Computed properties of SrRuFeGe2 (I-4m2)

The starting structure is a calculated one from the Alexandria database (agm005016013).

Method
Structure relaxed by PBEsol in our DFT code. Also run on that structure: rMS-RPBEl (VASP) and r2SCAN (GPAW). Relaxed separately: the machine-learned potential PET-OMat-S.

Computing times, on virtual CPUs of a shared AMD EPYC server
Method | k-points | One run
PBEsol (our DFT code) | 10×10×10 | 77 s on 2 CPUs
rMS-RPBEl (VASP) | 10×10×10 | not given
r2SCAN (GPAW) | 10×10×10 | not given
HSE06 (our DFT code) | 10×10×10 | 80 s on 16 CPUs
PET-OMat-S | n/a | under 1 s on 1 CPU
PBEsol+DMFT (w2dynamics) | 10×10×10 | not given
One run is the wall time to compute the 5-atom cell from scratch, at fixed geometry with those k-points, plus any analysis of its bands, orbitals and charges, which differs between methods. DMFT's k-points and times are for primitive cells, which can have fewer atoms, and one run covers its bands and all the iterations of its loop.

rMS-RPBEl is a regularised meta-GGA “made simple”, meant for molecules on metals. The density of states is a broadened average over interpolated bands, and can be 20% or more from the value at the Fermi level itself. Bulk SrRuFeGe2 was computed with parallel spins. At its relaxed geometry under PBEsol, the lower of two antiparallel starts ends within 15 meV per magnetic atom, so the true order is left open.

Structure
The crystal is tetragonal (I-4m2). Its primitive cell in POSCAR format:
SrRuFeGe2
1.0
-4.0872 0 0
0 4.0872 0
2.0436 -2.0436 -5.3952
Fe Ge Sr Ru
1 2 1 1
Direct
0.25 0.75 0.5
0.632 0.632 0.264
0.368 0.368 0.736
0 0 0
0.75 0.25 0.5

Stability
At 0 K, PBEsol finds no imaginary vibration at the zone centre.

Properties
Property | Method and value
Formation energy (eV/atom) | PBEsol gives −0.392, PET-OMat-S gives −0.356
Bulk modulus (GPa) | PBEsol gives 91, PET-OMat-S gives 66
Density of states within 0.4 eV of E_F (states/eV per atom) | PBEsol gives 0.75, rMS-RPBEl gives 0.53, r2SCAN gives 0.52
Shear modulus (GPa) | PBEsol gives 50, PET-OMat-S gives 36

The hybrid HSE06 in our DFT code disagrees on the density of states within 0.4 eV of E_F, giving 0.29 states/eV per atom.